Relaxed structures: TaN

Biaxial strain was applied to TaN in the (0001) plane. Positive strain is tensile. The atoms and the rest of the lattice relaxed, so that the only stress is the imposed one.

TaN (P-6m2), -1% biaxial strain in the (0001) plane, relaxed in PBEsol (Quantum ESPRESSO):
{"group": "P-6m2", "cell": {"a": 2.894, "c": 2.882}, "sites": [["N", "1e", "2/3", "1/3", 0], ["Ta", "1b", 0, 0, 0.5]]}

TaN (P-6m2), -2% biaxial strain in the (0001) plane, relaxed in PBEsol (Quantum ESPRESSO):
{"group": "P-6m2", "cell": {"a": 2.865, "c": 2.894}, "sites": [["N", "1e", "2/3", "1/3", 0], ["Ta", "1b", 0, 0, 0.5]]}

TaN (P-6m2), -3% biaxial strain in the (0001) plane, relaxed in PBEsol (Quantum ESPRESSO):
{"group": "P-6m2", "cell": {"a": 2.835, "c": 2.906}, "sites": [["N", "1e", "2/3", "1/3", 0], ["Ta", "1b", 0, 0, 0.5]]}

TaN (P-6m2), -3% biaxial strain in the (0001) plane, other dimensions held, relaxed in PBEsol (Quantum ESPRESSO):
{"group": "P-6m2", "cell": {"a": 2.835, "c": 2.872}, "sites": [["N", "1e", "2/3", "1/3", 0], ["Ta", "1b", 0, 0, 0.5]]}
